Relaxed structures: CaRhSi

In CaRhSi, every Rh atom was replaced by Pd, Pt or Au. Each began in the structure of CaRhSi, and the atoms and the lattice relaxed within its symmetry.

CaRhSi (P4/nmm), relaxed in vdW-DF-cx (VASP):
{"group": "P4/nmm", "origin": 2, "cell": {"a": 4.093, "c": 6.866}, "sites": [["Ca", "2c", 0.25, 0.25, 0.667], ["Rh", "2a", 0.25, 0.75, 0], ["Si", "2c", 0.25, 0.25, 0.1875]]}

CaRhSi (P4/nmm), relaxed in GAM (VASP):
{"group": "P4/nmm", "origin": 2, "cell": {"a": 4.098, "c": 7.024}, "sites": [["Ca", "2c", 0.25, 0.25, 0.6677], ["Rh", "2a", 0.25, 0.75, 0], ["Si", "2c", 0.25, 0.25, 0.1828]]}

CaRhSi (P4/nmm), relaxed in SCAN (GPAW):
{"group": "P4/nmm", "origin": 2, "cell": {"a": 4.108, "c": 6.901}, "sites": [["Ca", "2c", 0.25, 0.25, 0.6687], ["Rh", "2a", 0.25, 0.75, 0], ["Si", "2c", 0.25, 0.25, 0.1828]]}

CaRhSi (P4/nmm), relaxed in HSE06 (our DFT code):
{"group": "P4/nmm", "origin": 2, "cell": {"a": 4.078, "c": 7.135}, "sites": [["Ca", "2c", 0.25, 0.25, 0.6711], ["Rh", "2a", 0.25, 0.75, 0], ["Si", "2c", 0.25, 0.25, 0.1764]]}

CaRhSi (P4/nmm), relaxed in LDA (SIESTA):
{"group": "P4/nmm", "origin": 2, "cell": {"a": 4.052, "c": 6.784}, "sites": [["Ca", "2c", 0.25, 0.25, 0.6668], ["Rh", "2a", 0.25, 0.75, 0], ["Si", "2c", 0.25, 0.25, 0.1889]]}

CaPdSi (P4/nmm), relaxed in PBEsol (our DFT code):
{"group": "P4/nmm", "origin": 2, "cell": {"a": 4.236, "c": 6.66}, "sites": [["Ca", "2c", 0.25, 0.25, 0.6663], ["Pd", "2a", 0.25, 0.75, 0], ["Si", "2c", 0.25, 0.25, 0.1914]]}

CaPdSi (P4/nmm), relaxed in GAM (VASP):
{"group": "P4/nmm", "origin": 2, "cell": {"a": 4.305, "c": 6.615}, "sites": [["Ca", "2c", 0.25, 0.25, 0.6699], ["Pd", "2a", 0.25, 0.75, 0], ["Si", "2c", 0.25, 0.25, 0.1923]]}

CaPdSi (P4/nmm), relaxed in SCAN (GPAW):
{"group": "P4/nmm", "origin": 2, "cell": {"a": 4.276, "c": 6.639}, "sites": [["Ca", "2c", 0.25, 0.25, 0.6678], ["Pd", "2a", 0.25, 0.75, 0], ["Si", "2c", 0.25, 0.25, 0.1872]]}

CaPdSi (P4/nmm), relaxed in HSE06 (our DFT code):
{"group": "P4/nmm", "origin": 2, "cell": {"a": 4.294, "c": 6.694}, "sites": [["Ca", "2c", 0.25, 0.25, 0.6674], ["Pd", "2a", 0.25, 0.75, 0], ["Si", "2c", 0.25, 0.25, 0.1861]]}

CaPdSi (P4/nmm), relaxed in LDA (SIESTA):
{"group": "P4/nmm", "origin": 2, "cell": {"a": 4.194, "c": 6.574}, "sites": [["Ca", "2c", 0.25, 0.25, 0.667], ["Pd", "2a", 0.25, 0.75, 0], ["Si", "2c", 0.25, 0.25, 0.1945]]}

CaPtSi (P4/nmm), relaxed in GAM (VASP):
{"group": "P4/nmm", "origin": 2, "cell": {"a": 4.223, "c": 6.892}, "sites": [["Ca", "2c", 0.25, 0.25, 0.6607], ["Pt", "2a", 0.25, 0.75, 0], ["Si", "2c", 0.25, 0.25, 0.1906]]}

CaPtSi (P4/nmm), relaxed in SCAN (GPAW):
{"group": "P4/nmm", "origin": 2, "cell": {"a": 4.271, "c": 6.621}, "sites": [["Ca", "2c", 0.25, 0.25, 0.6696], ["Pt", "2a", 0.25, 0.75, 0], ["Si", "2c", 0.25, 0.25, 0.1871]]}

CaPtSi (P4/nmm), relaxed in HSE06 (our DFT code):
{"group": "P4/nmm", "origin": 2, "cell": {"a": 4.283, "c": 6.71}, "sites": [["Ca", "2c", 0.25, 0.25, 0.668], ["Pt", "2a", 0.25, 0.75, 0], ["Si", "2c", 0.25, 0.25, 0.1874]]}

CaPtSi (P4/nmm), relaxed in LDA (SIESTA):
{"group": "P4/nmm", "origin": 2, "cell": {"a": 4.18, "c": 6.653}, "sites": [["Ca", "2c", 0.25, 0.25, 0.6665], ["Pt", "2a", 0.25, 0.75, 0], ["Si", "2c", 0.25, 0.25, 0.1982]]}

CaAuSi (P4/nmm), relaxed in PBEsol (our DFT code):
{"group": "P4/nmm", "origin": 2, "cell": {"a": 4.276, "c": 6.923}, "sites": [["Au", "2a", 0.25, 0.75, 0], ["Ca", "2c", 0.25, 0.25, 0.6702], ["Si", "2c", 0.25, 0.25, 0.2145]]}

CaAuSi (P4/nmm), relaxed in vdW-DF-cx (VASP):
{"group": "P4/nmm", "origin": 2, "cell": {"a": 4.288, "c": 6.932}, "sites": [["Au", "2a", 0.25, 0.75, 0], ["Ca", "2c", 0.25, 0.25, 0.6712], ["Si", "2c", 0.25, 0.25, 0.2177]]}

CaAuSi (P4/nmm), relaxed in GAM (VASP):
{"group": "P4/nmm", "origin": 2, "cell": {"a": 4.319, "c": 6.965}, "sites": [["Au", "2a", 0.25, 0.75, 0], ["Ca", "2c", 0.25, 0.25, 0.6706], ["Si", "2c", 0.25, 0.25, 0.2169]]}

CaAuSi (P4/nmm), relaxed in SCAN (GPAW):
{"group": "P4/nmm", "origin": 2, "cell": {"a": 4.38, "c": 6.716}, "sites": [["Au", "2a", 0.25, 0.75, 0], ["Ca", "2c", 0.25, 0.25, 0.6748], ["Si", "2c", 0.25, 0.25, 0.2061]]}

CaAuSi (P4/nmm), relaxed in HSE06 (our DFT code):
{"group": "P4/nmm", "origin": 2, "cell": {"a": 4.306, "c": 7.03}, "sites": [["Au", "2a", 0.25, 0.75, 0], ["Ca", "2c", 0.25, 0.25, 0.6718], ["Si", "2c", 0.25, 0.25, 0.2139]]}

CaAuSi (P4/nmm), relaxed in LDA (SIESTA):
{"group": "P4/nmm", "origin": 2, "cell": {"a": 4.245, "c": 6.856}, "sites": [["Au", "2a", 0.25, 0.75, 0], ["Ca", "2c", 0.25, 0.25, 0.6711], ["Si", "2c", 0.25, 0.25, 0.2189]]}

CaAuSi (P4/nmm), held on the lattice of CaRhSi, relaxed in r2SCAN (our DFT code):
{"group": "P4/nmm", "origin": 2, "cell": {"a": 4.112, "c": 6.927}, "sites": [["Au", "2a", 0.25, 0.75, 0], ["Ca", "2c", 0.25, 0.25, 0.6629], ["Si", "2c", 0.25, 0.25, 0.2244]]}

CaAuSi (P4/nmm), held on the lattice of CaRhSi, relaxed in PBEsol (our DFT code):
{"group": "P4/nmm", "origin": 2, "cell": {"a": 4.078, "c": 6.9}, "sites": [["Au", "2a", 0.25, 0.75, 0], ["Ca", "2c", 0.25, 0.25, 0.6609], ["Si", "2c", 0.25, 0.25, 0.2255]]}

CaAuSi (P4/nmm), held on the lattice of CaRhSi, relaxed in GAM (VASP):
{"group": "P4/nmm", "origin": 2, "cell": {"a": 4.097, "c": 7.029}, "sites": [["Au", "2a", 0.25, 0.75, 0], ["Ca", "2c", 0.25, 0.25, 0.6582], ["Si", "2c", 0.25, 0.25, 0.2274]]}

CaAuSi (P4/nmm), held on the lattice of CaRhSi, relaxed in SCAN (GPAW):
{"group": "P4/nmm", "origin": 2, "cell": {"a": 4.108, "c": 6.901}, "sites": [["Au", "2a", 0.25, 0.75, 0], ["Ca", "2c", 0.25, 0.25, 0.6634], ["Si", "2c", 0.25, 0.25, 0.22]]}

CaAuSi (P4/nmm), held on the lattice of CaRhSi, relaxed in HSE06 (our DFT code):
{"group": "P4/nmm", "origin": 2, "cell": {"a": 4.078, "c": 7.135}, "sites": [["Au", "2a", 0.25, 0.75, 0], ["Ca", "2c", 0.25, 0.25, 0.6613], ["Si", "2c", 0.25, 0.25, 0.2224]]}

CaAuSi (P4/nmm), held on the lattice of CaRhSi, relaxed in LDA (SIESTA):
{"group": "P4/nmm", "origin": 2, "cell": {"a": 4.052, "c": 6.784}, "sites": [["Au", "2a", 0.25, 0.75, 0], ["Ca", "2c", 0.25, 0.25, 0.6623], ["Si", "2c", 0.25, 0.25, 0.2299]]}
